Relaxed structures: PdPb2

Biaxial strain was applied to PdPb2 in the (001) plane. Positive strain is tensile. The atoms and the rest of the lattice relaxed, so that the only stress is the imposed one.

PdPb2 (I4/mcm), +1.5% biaxial strain in the (001) plane, relaxed in r2SCAN (VASP):
{"group": "I4/mcm", "cell": {"a": 7.042, "c": 5.827}, "sites": [["Pb", "8h", 0.1628, 0.3372, 0], ["Pd", "4a", 0, 0, 0.25]]}

PdPb2 (I4/mcm), +1.5% biaxial strain in the (001) plane, relaxed in PBE (VASP):
{"group": "I4/mcm", "cell": {"a": 7.125, "c": 5.86}, "sites": [["Pb", "8h", 0.1626, 0.3374, 0], ["Pd", "4a", 0, 0, 0.25]]}

PdPb2 (I4/mcm), +3% biaxial strain in the (001) plane, relaxed in r2SCAN (VASP):
{"group": "I4/mcm", "cell": {"a": 7.146, "c": 5.754}, "sites": [["Pb", "8h", 0.1627, 0.3373, 0.5], ["Pd", "4a", 0, 0, 0.25]]}

PdPb2 (I4/mcm), +3% biaxial strain in the (001) plane, relaxed in PBE (VASP):
{"group": "I4/mcm", "cell": {"a": 7.23, "c": 5.789}, "sites": [["Pb", "8h", 0.1624, 0.3376, 0.5], ["Pd", "4a", 0, 0, 0.25]]}

PdPb2 (I4/mcm), +4.5% biaxial strain in the (001) plane, relaxed in r2SCAN (VASP):
{"group": "I4/mcm", "cell": {"a": 7.251, "c": 5.682}, "sites": [["Pb", "8h", 0.1627, 0.3373, 0.5], ["Pd", "4a", 0, 0, 0.25]]}

PdPb2 (I4/mcm), +4.5% biaxial strain in the (001) plane, relaxed in PBE (VASP):
{"group": "I4/mcm", "cell": {"a": 7.336, "c": 5.721}, "sites": [["Pb", "8h", 0.1623, 0.3377, 0.5], ["Pd", "4a", 0, 0, 0.25]]}

PdPb2 (I4/mcm), +4.5% biaxial strain in the (001) plane, other dimensions held, relaxed in r2SCAN (VASP):
{"group": "I4/mcm", "cell": {"a": 7.251, "c": 5.908}, "sites": [["Pb", "8h", 0.1643, 0.3357, 0.5], ["Pd", "4a", 0, 0, 0.25]]}

PdPb2 (I4/mcm), +4.5% biaxial strain in the (001) plane, other dimensions held, relaxed in PBE (VASP):
{"group": "I4/mcm", "cell": {"a": 7.336, "c": 5.938}, "sites": [["Pb", "8h", 0.164, 0.336, 0.5], ["Pd", "4a", 0, 0, 0.25]]}
